Relaxed structures: MgCdS2

One point defect at a time was put into MgCdS2: Cd vacancy; S interstitial; H interstitial. The perfect cell has 32 atoms. Its lattice was held, and the atoms relaxed.

A neutral Cd vacancy in MgCdS2 (I-42d), 32-atom cell, spin-polarized, relaxed in r2SCAN (VASP) (doubtful: the cell, or its vacuum, may be too small for this result):
{"group": "I-4", "cell": {"a": 8.151, "c": 23.082}, "sites": [["Cd", "2b", 0, 0, 0.5], ["Cd", "2c", 0, 0.5, 0.25], ["Cd", "2d", 0, 0.5, 0.75], ["Cd", "8g", 0.2432, 0.2489, 0.627], ["Mg", "4e", 0, 0, 0.2449], ["Mg", "4f", 0, 0.5, 0.009], ["Mg", "8g", 0.2408, 0.7511, 0.627], ["S", "8g", 0.0065, 0.3, 0.9318], ["S", "8g", 0.0075, 0.7637, 0.6921], ["S", "8g", 0.0085, 0.2512, 0.435], ["S", "8g", 0.0085, 0.7546, 0.1851]]}

A neutral Cd vacancy in MgCdS2 (I-42d), 32-atom cell, spin-polarized, relaxed in PBEsol (VASP) (doubtful: the cell, or its vacuum, may be too small for this result):
{"group": "I-4", "cell": {"a": 8.104, "c": 23.025}, "sites": [["Cd", "2b", 0, 0, 0.5], ["Cd", "2c", 0, 0.5, 0.25], ["Cd", "2d", 0, 0.5, 0.75], ["Cd", "8g", 0.2428, 0.2488, 0.6272], ["Mg", "4e", 0, 0, 0.2441], ["Mg", "4f", 0, 0.5, 0.0096], ["Mg", "8g", 0.2394, 0.751, 0.6272], ["S", "8g", 0.0049, 0.3024, 0.9311], ["S", "8g", 0.0054, 0.763, 0.6926], ["S", "8g", 0.007, 0.249, 0.4349], ["S", "8g", 0.0073, 0.7522, 0.1848]]}

A neutral S interstitial in MgCdS2 (I-42d), 32-atom cell, relaxed in r2SCAN (VASP):
{"group": "C2", "cell": {"a": 11.527, "b": 11.527, "c": 12.9, "beta": 116.54}, "sites": [["Cd", "4c", 0.1826, 0.9494, 0.6201], ["Cd", "4c", 0.1879, 0.6884, 0.1234], ["Cd", "4c", 0.1905, 0.4333, 0.6274], ["Cd", "4c", 0.2172, 0.2184, 0.1552], ["Mg", "4c", 0.0572, 0.9359, 0.8732], ["Mg", "4c", 0.0587, 0.192, 0.3708], ["Mg", "4c", 0.0678, 0.4453, 0.8767], ["Mg", "4c", 0.071, 0.6864, 0.3856], ["S", "2a", 0, 0.5568, 0], ["S", "2b", 0, 0.3042, 0.5], ["S", "2b", 0, 0.8099, 0.5], ["S", "4c", 0.0947, 0.0351, 0.0674], ["S", "4c", 0.1077, 0.5645, 0.739], ["S", "4c", 0.1158, 0.3295, 0.2579], ["S", "4c", 0.1163, 0.0642, 0.7534], ["S", "4c", 0.1174, 0.8039, 0.2538], ["S", "4c", 0.2428, 0.0724, 0.4895], ["S", "4c", 0.2496, 0.8217, 0.998]]}

A neutral S interstitial in MgCdS2 (I-42d), 32-atom cell, relaxed in PBEsol (VASP):
{"group": "C2", "cell": {"a": 11.46, "b": 11.46, "c": 12.86, "beta": 116.46}, "sites": [["Cd", "4c", 0.1823, 0.9494, 0.6202], ["Cd", "4c", 0.1881, 0.6883, 0.1231], ["Cd", "4c", 0.1909, 0.4332, 0.6273], ["Cd", "4c", 0.213, 0.2186, 0.1537], ["Mg", "4c", 0.0569, 0.9346, 0.872], ["Mg", "4c", 0.0585, 0.1925, 0.3708], ["Mg", "4c", 0.07, 0.4468, 0.8774], ["Mg", "4c", 0.0706, 0.6859, 0.3856], ["S", "2a", 0, 0.5584, 0], ["S", "2b", 0, 0.3064, 0.5], ["S", "2b", 0, 0.8114, 0.5], ["S", "4c", 0.0962, 0.0332, 0.0677], ["S", "4c", 0.1115, 0.5655, 0.7396], ["S", "4c", 0.1157, 0.3314, 0.258], ["S", "4c", 0.1176, 0.0642, 0.7534], ["S", "4c", 0.1195, 0.803, 0.254], ["S", "4c", 0.2425, 0.0709, 0.4895], ["S", "4c", 0.2494, 0.8202, 0.9976]]}

A neutral H interstitial in MgCdS2 (I-42d), 32-atom cell, relaxed in r2SCAN (VASP):
33
Lattice="5.7637 5.7637 0 -5.7637 5.7637 0 0 -5.7637 11.5411" pbc="T T T"
Cd -2.88 2.886 0.045
Mg 0.032 5.788 0.076
Mg 5.696 5.705 0.188
S -1.364 1.47 1.52
S -4.38 4.322 1.521
S 1.365 4.328 1.484
S -1.316 7.221 1.497
Mg 0.015 2.918 2.929
Cd -2.831 5.791 2.932
Cd 2.853 5.77 2.944
Mg 0.021 8.639 2.949
S 1.448 1.544 4.343
S -1.425 4.243 4.389
S 4.343 4.253 4.356
S 1.459 7.319 4.406
Cd 0.016 0.025 5.782
Mg -2.86 2.899 5.822
Mg 2.889 2.894 5.756
Cd 0.016 5.776 5.82
S 1.559 -1.401 7.246
S 4.222 1.475 7.219
S 1.571 4.318 7.224
S -1.505 1.459 7.255
Cd -0.077 -2.742 8.604
Mg -2.817 -0.025 8.645
Mg 2.899 0.04 8.688
Cd 0.048 2.881 8.683
H 0.22 5.996 9.402
S -4.578 1.156 9.944
S 1.461 1.357 10.144
S -1.373 4.471 10.076
S -1.439 -1.311 10.173
Cd -2.87 2.873 11.486

A neutral H interstitial in MgCdS2 (I-42d), 32-atom cell, relaxed in PBEsol (VASP):
33
Lattice="5.7301 5.7301 0 -5.7301 5.7301 0 0 -5.7301 11.5126" pbc="T T T"
Cd -2.862 2.869 0.028
Mg 0.018 5.751 0.066
Mg -0.045 -0.042 0.234
S -1.386 1.469 1.524
S -4.331 4.277 1.526
S 1.378 4.289 1.453
S -1.362 7.191 1.457
Mg 0.017 2.902 2.919
Cd 2.835 5.721 2.93
Cd -2.825 5.76 2.925
Mg 0.002 8.575 2.928
S 1.435 1.518 4.336
S 4.315 4.238 4.34
S -1.415 4.241 4.365
S 1.44 7.246 4.373
Mg 2.873 2.876 5.747
Cd 0.011 0.016 5.773
Mg -2.849 2.878 5.784
Cd 0.013 5.74 5.805
S 1.535 -1.405 7.222
S -1.488 1.453 7.228
S 4.215 1.46 7.202
S 1.546 4.302 7.206
Cd -0.067 -2.749 8.588
Mg -2.81 -0.014 8.629
Cd 0.061 2.85 8.637
Mg 2.875 0.038 8.657
H 0.186 5.932 9.529
S -4.514 1.2 9.976
S -1.306 4.472 10.031
S -1.431 -1.324 10.136
S 1.447 1.358 10.116
Cd -2.823 2.91 11.423
